Relaxed structures: Ni9Si2Sb

The amount of Co in Ni9Si2Sb was varied, by putting it in place of one Ni atom (site 2 of 4) in cells of 24 and 12 atoms. In each cell the atoms and the lattice relaxed.

Ni9Si2Sb (P4/mmm), relaxed in rVV10 (our DFT code):
{"group": "P4/mmm", "cell": {"a": 3.617, "c": 10.732}, "sites": [["Ni", "1a", 0, 0, 0], ["Ni", "2e", 0, 0.5, 0.5], ["Ni", "2g", 0, 0, 0.3402], ["Ni", "4i", 0, 0.5, 0.1829], ["Sb", "1c", 0.5, 0.5, 0], ["Si", "2h", 0.5, 0.5, 0.3417]]}

Ni9Si2Sb (P4/mmm), relaxed in HISS (our DFT code):
{"group": "P4/mmm", "cell": {"a": 3.532, "c": 10.46}, "sites": [["Ni", "1a", 0, 0, 0], ["Ni", "2e", 0, 0.5, 0.5], ["Ni", "2g", 0, 0, 0.3396], ["Ni", "4i", 0, 0.5, 0.1811], ["Sb", "1c", 0.5, 0.5, 0], ["Si", "2h", 0.5, 0.5, 0.3415]]}

Ni9Si2Sb (P4/mmm), relaxed in HSE06 (our DFT code):
{"group": "P4/mmm", "cell": {"a": 3.551, "c": 10.526}, "sites": [["Ni", "1a", 0, 0, 0], ["Ni", "2e", 0, 0.5, 0.5], ["Ni", "2g", 0, 0, 0.3396], ["Ni", "4i", 0, 0.5, 0.1813], ["Sb", "1c", 0.5, 0.5, 0], ["Si", "2h", 0.5, 0.5, 0.3415]]}

Ni9Si2Sb (P4/mmm), relaxed in LDA (CP2K):
{"group": "P4/mmm", "cell": {"a": 3.521, "c": 10.441}, "sites": [["Ni", "1a", 0, 0, 0], ["Ni", "2e", 0, 0.5, 0.5], ["Ni", "2g", 0, 0, 0.3402], ["Ni", "4i", 0, 0.5, 0.1827], ["Sb", "1c", 0.5, 0.5, 0], ["Si", "2h", 0.5, 0.5, 0.3416]]}

Co substituting for Ni (site 2 of 4) in Ni9Si2Sb (P4/mmm), 5.56% Co, relaxed in r2SCAN (our DFT code):
{"group": "Fmmm", "cell": {"a": 7.1, "b": 7.137, "c": 21.037}, "sites": [["Co", "4b", 0, 0, 0.5], ["Ni", "4a", 0, 0, 0], ["Ni", "8c", 0, 0.25, 0.25], ["Ni", "8e", 0.25, 0.25, 0], ["Ni", "8i", 0, 0, 0.1585], ["Ni", "8i", 0, 0, 0.3411], ["Ni", "16j", 0.25, 0.25, 0.159], ["Ni", "16m", 0, 0.2491, 0.0799], ["Sb", "8d", 0.25, 0, 0.25], ["Si", "16n", 0.2468, 0, 0.4215]]}

Co substituting for Ni (site 2 of 4) in Ni9Si2Sb (P4/mmm), 5.56% Co, relaxed in PBEsol (VASP):
{"group": "Fmmm", "cell": {"a": 7.084, "b": 7.125, "c": 21.01}, "sites": [["Co", "4b", 0, 0, 0.5], ["Ni", "4a", 0, 0, 0], ["Ni", "8c", 0, 0.25, 0.25], ["Ni", "8e", 0.25, 0.25, 0], ["Ni", "8i", 0, 0, 0.1587], ["Ni", "8i", 0, 0, 0.3409], ["Ni", "16j", 0.25, 0.25, 0.1592], ["Ni", "16m", 0, 0.249, 0.08], ["Sb", "8d", 0.25, 0, 0.25], ["Si", "16n", 0.2468, 0, 0.4215]]}

Co substituting for Ni (site 2 of 4) in Ni9Si2Sb (P4/mmm), 5.56% Co, relaxed in rVV10 (our DFT code):
{"group": "Fmmm", "cell": {"a": 7.22, "b": 7.261, "c": 21.394}, "sites": [["Co", "4b", 0, 0, 0.5], ["Ni", "4a", 0, 0, 0], ["Ni", "8c", 0, 0.25, 0.25], ["Ni", "8e", 0.25, 0.25, 0], ["Ni", "8i", 0, 0, 0.158], ["Ni", "8i", 0, 0, 0.3415], ["Ni", "16j", 0.25, 0.25, 0.1586], ["Ni", "16m", 0, 0.2491, 0.0797], ["Sb", "8d", 0.25, 0, 0.25], ["Si", "16n", 0.2466, 0, 0.4217]]}

Co substituting for Ni (site 2 of 4) in Ni9Si2Sb (P4/mmm), 5.56% Co, relaxed in r2SCAN+rVV10 (our DFT code):
{"group": "Fmmm", "cell": {"a": 7.079, "b": 7.115, "c": 20.976}, "sites": [["Co", "4b", 0, 0, 0.5], ["Ni", "4a", 0, 0, 0], ["Ni", "8c", 0, 0.25, 0.25], ["Ni", "8e", 0.25, 0.25, 0], ["Ni", "8i", 0, 0, 0.1587], ["Ni", "8i", 0, 0, 0.3409], ["Ni", "16j", 0.25, 0.25, 0.1592], ["Ni", "16m", 0, 0.2491, 0.08], ["Sb", "8d", 0.25, 0, 0.25], ["Si", "16n", 0.2469, 0, 0.4215]]}

Co substituting for Ni (site 2 of 4) in Ni9Si2Sb (P4/mmm), 5.56% Co, relaxed in HISS (our DFT code):
{"group": "Fmmm", "cell": {"a": 7.036, "b": 7.099, "c": 20.852}, "sites": [["Co", "4b", 0, 0, 0.5], ["Ni", "4a", 0, 0, 0], ["Ni", "8c", 0, 0.25, 0.25], ["Ni", "8e", 0.25, 0.25, 0], ["Ni", "8i", 0, 0, 0.1584], ["Ni", "8i", 0, 0, 0.3401], ["Ni", "16j", 0.25, 0.25, 0.1595], ["Ni", "16m", 0, 0.25, 0.4202], ["Sb", "8d", 0.25, 0, 0.25], ["Si", "16n", 0.2449, 0, 0.4217]]}

Co substituting for Ni (site 2 of 4) in Ni9Si2Sb (P4/mmm), 5.56% Co, relaxed in HSE06 (our DFT code):
{"group": "Fmmm", "cell": {"a": 7.077, "b": 7.138, "c": 20.983}, "sites": [["Co", "4b", 0, 0, 0.5], ["Ni", "4a", 0, 0, 0], ["Ni", "8c", 0, 0.25, 0.25], ["Ni", "8e", 0.25, 0.25, 0], ["Ni", "8i", 0, 0, 0.1584], ["Ni", "8i", 0, 0, 0.3403], ["Ni", "16j", 0.25, 0.25, 0.1594], ["Ni", "16m", 0, 0.2497, 0.0799], ["Sb", "8d", 0.25, 0, 0.25], ["Si", "16n", 0.2451, 0, 0.4218]]}

Co substituting for Ni (site 2 of 4) in Ni9Si2Sb (P4/mmm), 11.1% Co, relaxed in r2SCAN (our DFT code):
12
Lattice="3.5496 0 0 0 3.5773 0 0 0 10.4797" pbc="T T T"
Ni 0 0 0
Sb 1.775 1.789 0
Ni 1.775 0 1.907
Ni 0 1.789 1.922
Ni 0 0 3.569
Si 1.775 1.789 3.61
Ni 1.775 0 5.24
Co 0 1.789 5.24
Ni 0 0 6.911
Si 1.775 1.789 6.87
Ni 1.775 0 8.573
Ni 0 1.789 8.558

Co substituting for Ni (site 2 of 4) in Ni9Si2Sb (P4/mmm), 11.1% Co, relaxed in PBEsol (VASP):
12
Lattice="3.5403 0 0 0 3.5723 0 0 0 10.4665" pbc="T T T"
Ni 0 0 0
Sb 1.77 1.786 0
Ni 1.77 0 1.9
Ni 0 1.786 1.914
Ni 0 0 3.562
Si 1.77 1.786 3.605
Ni 1.77 0 5.233
Co 0 1.786 5.233
Ni 0 0 6.904
Si 1.77 1.786 6.862
Ni 1.77 0 8.566
Ni 0 1.786 8.552

Co substituting for Ni (site 2 of 4) in Ni9Si2Sb (P4/mmm), 11.1% Co, relaxed in rVV10 (our DFT code):
12
Lattice="3.6077 0 0 0 3.6411 0 0 0 10.6586" pbc="T T T"
Ni 0 0 0
Sb 1.804 1.821 0
Ni 1.804 0 1.948
Ni 0 1.821 1.964
Ni 0 0 3.634
Si 1.804 1.821 3.677
Ni 1.804 0 5.329
Co 0 1.821 5.329
Ni 0 0 7.025
Si 1.804 1.821 6.982
Ni 1.804 0 8.71
Ni 0 1.821 8.694

Co substituting for Ni (site 2 of 4) in Ni9Si2Sb (P4/mmm), 11.1% Co, relaxed in r2SCAN+rVV10 (our DFT code):
12
Lattice="3.5392 0 0 0 3.5667 0 0 0 10.4494" pbc="T T T"
Ni 0 0 0
Sb 1.77 1.783 0
Ni 1.77 0 1.898
Ni 0 1.783 1.913
Ni 0 0 3.557
Si 1.77 1.783 3.598
Ni 1.77 0 5.225
Co 0 1.783 5.225
Ni 0 0 6.892
Si 1.77 1.783 6.852
Ni 0 1.783 8.537
Ni 1.77 0 8.551

Co substituting for Ni (site 2 of 4) in Ni9Si2Sb (P4/mmm), 11.1% Co, relaxed in HISS (our DFT code):
12
Lattice="3.5259 0 0 0 3.5439 0 0 0 10.4143" pbc="T T T"
Ni 0 0 0
Sb 1.763 1.772 0
Ni 1.763 0 1.889
Ni 0 1.772 1.9
Ni 0 0 3.553
Si 1.763 1.772 3.576
Ni 1.763 0 5.207
Co 0 1.772 5.207
Si 1.763 1.772 6.838
Ni 0 0 6.861
Ni 1.763 0 8.526
Ni 0 1.772 8.514

Co substituting for Ni (site 2 of 4) in Ni9Si2Sb (P4/mmm), 11.1% Co, relaxed in HSE06 (our DFT code):
12
Lattice="3.5511 0 0 0 3.5692 0 0 0 10.4351" pbc="T T T"
Ni 0 0 0
Sb 1.776 1.785 0
Ni 1.776 0 1.895
Ni 0 1.785 1.912
Ni 0 0 3.562
Si 1.776 1.785 3.594
Ni 1.776 0 5.218
Co 0 1.785 5.218
Si 1.776 1.785 6.841
Ni 0 0 6.873
Ni 1.776 0 8.54
Ni 0 1.785 8.523

Co substituting for Ni (site 2 of 4) in Ni9Si2Sb (P4/mmm), 11.1% Co, relaxed in LDA (CP2K):
12
Lattice="3.5091 0 0 0 3.5489 0 0 0 10.3722" pbc="T T T"
Ni 0 0 0
Sb 1.755 1.774 0
Ni 1.755 0 1.894
Ni 0 1.774 1.909
Ni 0 0 3.532
Si 1.755 1.774 3.575
Ni 1.755 0 5.186
Co 0 1.774 5.186
Ni 0 0 6.84
Si 1.755 1.774 6.797
Ni 1.755 0 8.478
Ni 0 1.774 8.463
